Crystal record: Ga6AlNSb6 (Imm2)

Ga6AlNSb6 was built from Ga6AlAsSb6 (Imm2; itself made from GaSb by substitution) by replacing As by N.

r2SCAN: meta-GGA DFT (our DFT code), gave the structure
PBEsol: plane-wave DFT (our DFT code), relaxed for itself
PET-OMAD-S: machine-learned potential, relaxed for itself
HISS: hybrid DFT (our DFT code), relaxed for itself

Computing times, on virtual CPUs of a shared Intel Xeon server
Method | k-points | One run
r2SCAN (our DFT code) | 7×7×7 | 3.1 min on 4 CPUs
r2SCAN (VASP) | 7×7×7 | not given
PBEsol (our DFT code) | 7×7×7 | 3.5 min on 2 CPUs
HSE06 (our DFT code) | 7×7×7 | 2.5 min on 16 CPUs
HISS (our DFT code) | 7×7×7 | 2.7 min on 16 CPUs
PET-OMAD-S | n/a | under 1 s on 1 CPU
One run is the wall time to compute the 14-atom cell from scratch, at fixed geometry with those k-points, plus any analysis of its bands, orbitals and charges, which differs between methods.

A machine-learned potential finds that this structure, once disturbed, distorts and gains at least 40 meV per atom. HISS tends to make a metal's bands too wide and its moments too large, so a GGA is often nearer to measurement. HISS is a doubly range-separated hybrid on PBE, with exact exchange only at middle range. The density of states is a broadened average over interpolated bands, and can be 20% or more from the value at the Fermi level itself.

The crystal is orthorhombic (Imm2). Its primitive cell in extended XYZ format, in Å:
14
Lattice="-4.1611 0 0 0 0 -5.8147 2.0806 -14.7864 -2.9074" pbc="T T T"
Al 0 0 -5.186
Ga 0 -8.607 -5.925
Ga -2.081 -10.662 -3.033
Ga 0 -13.216 -5.952
Ga -2.081 -1.571 -3.045
Ga 0 -4.124 -5.94
Ga -2.081 -6.18 -3.017
N -2.081 0 -4.265
Sb -2.081 -8.432 -4.392
Sb 0 -10.862 -7.283
Sb -2.081 -12.959 -4.305
Sb 0 -1.827 -1.398
Sb -2.081 -3.924 -4.375
Sb 0 -6.354 -1.485

At 0 K, PET-OMAD-S finds it unstable, with imaginary vibration at the zone centre (down to 140i cm⁻¹).

Property | r2SCAN | PBEsol | PET-OMAD-S | HISS
Formation energy (eV/atom) | −0.154 | −0.070 | −0.081 | n/a
Volume per atom (Å³) | 25.55 | 25.19 | 25.09 | 25.11
Density of states within 0.4 eV of E_F (states/eV per atom) | 0.08 | 0.11 | n/a | 0.03

It has no band gap in r2SCAN. It has none in HSE06 or HISS either.